Relaxed structures: Sc4YN5

The amount of C in Sc4YN5 was varied, by putting it in place of one N atom (next to 4 Sc and 2 Y) in cells of 50, 30 and 20 atoms. In each cell the atoms and the lattice relaxed.

Sc4YN5 (C2/m), relaxed in r2SCAN+D3(BJ)-ATM:
{"group": "C2/m", "cell": {"a": 10.724, "b": 3.232, "c": 7.932, "beta": 119.48}, "sites": [["N", "2c", 0, 0, 0.5], ["N", "4i", 0.1044, 0.5, 0.8925], ["N", "4i", 0.2048, 0, 0.3091], ["Sc", "4i", 0.102, 0.5, 0.4057], ["Sc", "4i", 0.1963, 0, 0.7949], ["Y", "2a", 0, 0, 0]]}

C substituting for N (next to 4 Sc and 2 Y) in Sc4YN5 (C2/m), 4% C, relaxed in r2SCAN:
50
Lattice="3.9226 0 -6.9417 5.3833 -8.1092 -0.0058 -5.3833 -8.1092 0.0058" pbc="T T T"
Y 3.93 -3.244 -6.938
C 2.372 -11.353 -6.201
N 7.762 -9.732 -6.201
N 2.377 -8.098 -6.193
N 7.76 -6.498 -6.199
N 2.379 -4.865 -6.195
Sc 0.989 -12.995 -5.503
Sc 0.989 -9.711 -5.503
Sc 6.392 -8.113 -5.517
Sc 1.009 -6.483 -5.512
Sc 1.004 -3.244 -5.519
N -0.488 -11.353 -4.78
N 4.926 -9.721 -4.796
N -0.469 -8.104 -4.793
N 4.914 -6.492 -4.798
N -0.457 -4.875 -4.79
Sc 3.43 -11.353 -4.123
Sc -1.956 -9.734 -4.119
Sc 3.428 -8.113 -4.126
Sc -1.955 -6.484 -4.121
Sc 3.428 -4.863 -4.124
N 1.957 -12.986 -3.456
N 1.957 -9.72 -3.456
N 1.962 -6.487 -3.472
N 1.958 -3.244 -3.479
N 1.962 -0.001 -3.472
Sc 0.493 -11.353 -2.814
Sc 5.878 -9.73 -2.82
Sc 0.493 -8.107 -2.814
Sc 5.876 -6.489 -2.82
Sc 0.495 -4.866 -2.814
N -0.991 -9.719 -2.154
N 4.389 -8.109 -2.15
N 4.392 -4.878 -2.16
N 4.394 -11.353 -2.144
N -0.994 -6.488 -2.144
Sc 2.921 -12.974 -1.429
Sc 2.921 -9.732 -1.429
Sc -2.463 -8.114 -1.422
Sc 2.92 -6.483 -1.428
Sc 2.919 -3.244 -1.427
N 1.558 -11.353 -0.753
N -3.852 -9.721 -0.753
N 1.551 -8.103 -0.751
N 1.531 -4.876 -0.758
N -3.833 -6.493 -0.745
Y 0.016 -12.989 -0.008
Y 0.016 -9.716 -0.008
Y 5.38 -8.111 -0.008
Y -0.003 -6.485 -0.002

C substituting for N (next to 4 Sc and 2 Y) in Sc4YN5 (C2/m), 4% C, relaxed in PBE:
50
Lattice="3.9331 0 -6.9605 5.3975 -8.1327 -0.0059 -5.3975 -8.1327 0.0059" pbc="T T T"
Y 3.94 -3.253 -6.957
C 2.379 -11.386 -6.217
N 7.784 -9.76 -6.218
N 2.385 -8.121 -6.21
N 7.783 -6.517 -6.216
N 2.387 -4.879 -6.212
Sc 0.992 -13.032 -5.518
Sc 0.992 -9.739 -5.518
Sc 6.41 -8.137 -5.532
Sc 1.012 -6.502 -5.526
Sc 1.007 -3.253 -5.533
N -0.489 -11.386 -4.793
N 4.94 -9.75 -4.809
N -0.469 -8.128 -4.806
N 4.929 -6.511 -4.812
N -0.458 -4.889 -4.803
Sc 3.439 -11.386 -4.136
Sc -1.96 -9.763 -4.13
Sc 3.438 -8.136 -4.138
Sc -1.959 -6.503 -4.133
Sc 3.438 -4.876 -4.136
N 1.962 -13.023 -3.466
N 1.962 -9.748 -3.466
N 1.967 -6.505 -3.481
N 1.963 -3.253 -3.487
N 1.967 -0.001 -3.481
Sc 0.494 -11.386 -2.821
Sc 5.894 -9.759 -2.827
Sc 0.494 -8.131 -2.821
Sc 5.891 -6.508 -2.827
Sc 0.496 -4.88 -2.821
N 4.404 -11.386 -2.151
N -0.995 -9.747 -2.159
N 4.4 -8.132 -2.156
N 4.403 -4.892 -2.165
N -0.998 -6.507 -2.15
Sc 2.928 -13.011 -1.434
Sc 2.928 -9.761 -1.434
Sc -2.47 -8.137 -1.427
Sc 2.928 -6.502 -1.432
Sc 2.927 -3.253 -1.43
N 1.56 -11.386 -0.754
N -3.864 -9.749 -0.754
N 1.553 -8.127 -0.752
N 1.534 -4.89 -0.76
N -3.845 -6.512 -0.747
Y 0.015 -13.026 -0.007
Y 0.015 -9.745 -0.007
Y 5.394 -8.135 -0.008
Y -0.003 -6.504 -0.002

C substituting for N (next to 4 Sc and 2 Y) in Sc4YN5 (C2/m), 4% C, relaxed in r2SCAN+D3(BJ)-ATM:
50
Lattice="3.9126 0 -6.9242 5.3699 -8.0884 -0.0056 -5.3699 -8.0884 0.0056" pbc="T T T"
Y 3.921 -3.235 -6.921
C 2.365 -11.324 -6.185
N 7.742 -9.706 -6.185
N 2.37 -8.078 -6.178
N 7.74 -6.481 -6.183
N 2.372 -4.853 -6.18
Sc 0.984 -12.961 -5.49
Sc 0.984 -9.686 -5.49
Sc 6.374 -8.093 -5.504
Sc 1.005 -6.467 -5.498
Sc 0.999 -3.235 -5.505
N -0.487 -11.324 -4.768
N 4.913 -9.696 -4.784
N -0.469 -8.083 -4.781
N 4.901 -6.476 -4.786
N -0.457 -4.863 -4.778
Sc 3.421 -11.324 -4.113
Sc -1.952 -9.709 -4.109
Sc 3.419 -8.092 -4.117
Sc -1.951 -6.467 -4.111
Sc 3.418 -4.85 -4.115
N 1.957 -6.47 -3.463
N 1.953 -3.235 -3.47
N 1.957 -0.001 -3.463
N 1.952 -12.952 -3.447
N 1.952 -9.695 -3.447
Sc 0.493 -11.324 -2.806
Sc 5.864 -9.705 -2.812
Sc 0.492 -8.086 -2.806
Sc 5.862 -6.473 -2.812
Sc 0.494 -4.854 -2.806
N 4.382 -4.865 -2.154
N 4.384 -11.324 -2.138
N -0.988 -9.694 -2.148
N 4.379 -8.088 -2.144
N -0.991 -6.471 -2.139
Sc 2.915 -12.94 -1.425
Sc 2.915 -9.707 -1.425
Sc -2.455 -8.093 -1.418
Sc 2.914 -6.466 -1.424
Sc 2.913 -3.235 -1.424
N 1.554 -11.324 -0.75
N -3.842 -9.696 -0.75
N 1.528 -4.864 -0.756
N 1.548 -8.082 -0.748
N -3.822 -6.477 -0.743
Y 0.016 -12.956 -0.008
Y 0.016 -9.691 -0.008
Y 5.367 -8.09 -0.008
Y -0.003 -6.469 -0.002

C substituting for N (next to 4 Sc and 2 Y) in Sc4YN5 (C2/m), 6.67% C, spin-polarized, relaxed in r2SCAN:
30
Lattice="-5.3804 -4.8726 0.0066 5.3804 -4.8726 -0.0066 -3.9216 0 6.9557" pbc="T T T"
Y 0.014 -3.248 0.011
C -1.553 -8.121 0.737
N -1.542 -4.862 0.751
N -1.542 -1.635 0.751
Sc 2.45 -4.9 1.445
Sc -2.919 -3.248 1.418
Sc -2.93 -6.469 1.451
N 0.999 -6.493 2.147
N -4.381 -4.877 2.154
N 0.978 -3.248 2.159
Sc -0.493 -8.121 2.837
Sc -0.497 -4.873 2.818
Sc -0.497 -1.623 2.818
N -1.966 -6.488 3.492
N -1.962 -3.248 3.476
N -1.966 -0.008 3.492
Sc -3.428 -8.121 4.133
Sc -3.429 -4.872 4.135
Sc -3.429 -1.624 4.135
N -4.912 -6.488 4.796
N 0.469 -4.881 4.79
N -4.912 -3.248 4.813
Sc -1 -6.498 5.528
Sc -6.381 -4.871 5.535
Sc -1.001 -3.248 5.502
N -2.366 -8.121 6.204
N -2.382 -4.879 6.204
N -2.382 -1.618 6.204
Y -3.911 -6.483 6.938
Y -3.911 -0.014 6.938

C substituting for N (next to 4 Sc and 2 Y) in Sc4YN5 (C2/m), 6.67% C, spin-polarized, relaxed in PBE:
30
Lattice="-5.396 -4.8865 0.0065 5.396 -4.8865 -0.0065 -3.9327 0 6.9735" pbc="T T T"
Y 0.013 -3.258 0.01
C -1.555 -8.144 0.741
N -1.545 -4.876 0.753
N -1.545 -1.64 0.753
Sc 2.458 -4.912 1.448
Sc -2.927 -3.258 1.422
Sc -2.938 -6.49 1.454
N 1.005 -6.511 2.153
N -4.391 -4.891 2.159
N 0.98 -3.258 2.164
Sc -0.496 -8.144 2.84
Sc -0.498 -4.886 2.825
Sc -0.498 -1.629 2.825
N -1.972 -6.507 3.499
N -1.966 -3.258 3.486
N -1.972 -0.008 3.499
Sc -3.438 -8.144 4.145
Sc -3.438 -4.887 4.147
Sc -3.438 -1.628 4.147
N -4.926 -6.507 4.81
N 0.47 -4.895 4.804
N -4.929 -3.258 4.823
Sc -1.003 -6.517 5.541
Sc -6.399 -4.885 5.547
Sc -1.003 -3.258 5.521
N -2.374 -8.144 6.221
N -2.392 -4.893 6.219
N -2.392 -1.623 6.219
Y -3.923 -6.502 6.958
Y -3.923 -0.013 6.958

C substituting for N (next to 4 Sc and 2 Y) in Sc4YN5 (C2/m), 10% C, relaxed in r2SCAN:
20
Lattice="-5.3984 -1.6294 0.0069 0.0043 6.5036 0.002 -1.4614 1.6229 -6.9501" pbc="T T T"
C -3.014 3.248 -6.206
N -3.007 6.5 -6.198
Sc -4.412 1.6 -5.509
Sc -4.398 4.896 -5.498
N -5.853 -0.011 -4.795
N -5.871 3.253 -4.78
Sc -1.956 3.256 -4.115
Sc -1.961 6.497 -4.131
N -3.432 1.617 -3.464
N -3.431 4.881 -3.458
Sc -4.899 -0.007 -2.798
Sc -4.901 3.251 -2.824
N -0.989 3.255 -2.152
N -0.99 6.496 -2.157
Sc -2.466 1.617 -1.439
Sc -2.46 4.879 -1.418
N -3.851 -0.012 -0.762
N -3.847 3.258 -0.748
Y -5.367 1.636 0.002
Y -5.383 4.86 -0.007

C substituting for N (next to 4 Sc and 2 Y) in Sc4YN5 (C2/m), 10% C, relaxed in PBE:
20
Lattice="-5.4118 -1.6332 0.0067 0.0033 6.5219 0.0015 -1.4658 1.6281 -6.9674" pbc="T T T"
C -3.022 3.258 -6.221
N -3.015 6.519 -6.214
Sc -4.423 1.606 -5.522
Sc -4.41 4.91 -5.512
N -5.866 -0.009 -4.808
N -5.887 3.263 -4.793
Sc -1.961 3.266 -4.127
Sc -1.967 6.516 -4.142
N -3.44 1.623 -3.473
N -3.44 4.895 -3.467
Sc -4.912 -0.006 -2.805
Sc -4.914 3.261 -2.831
N -0.994 3.264 -2.157
N -0.994 6.515 -2.162
Sc -2.472 1.622 -1.442
Sc -2.468 4.893 -1.423
N -3.862 -0.011 -0.763
N -3.861 3.267 -0.749
Y -5.382 1.641 0.002
Y -5.398 4.875 -0.007

C substituting for N (next to 4 Sc and 2 Y) in Sc4YN5 (C2/m), 10% C, relaxed in r2SCAN+D3(BJ)-ATM:
20
Lattice="-5.3847 -1.6246 0.0068 0.0035 6.4869 0.0017 -1.4581 1.6191 -6.9323" pbc="T T T"
C -3.007 3.24 -6.19
N -3.002 6.484 -6.182
Sc -4.403 1.597 -5.495
Sc -4.39 4.883 -5.485
N -5.84 -0.01 -4.783
N -5.858 3.245 -4.768
Sc -1.952 3.248 -4.105
Sc -1.958 6.481 -4.122
N -3.424 1.614 -3.455
N -3.422 4.869 -3.449
Sc -4.887 -0.006 -2.791
Sc -4.888 3.243 -2.816
N -0.988 6.48 -2.151
N -0.986 3.247 -2.146
Sc -2.459 1.613 -1.435
Sc -2.453 4.866 -1.414
N -3.84 -0.011 -0.759
N -3.837 3.25 -0.746
Y -5.353 1.632 0.002
Y -5.37 4.848 -0.007
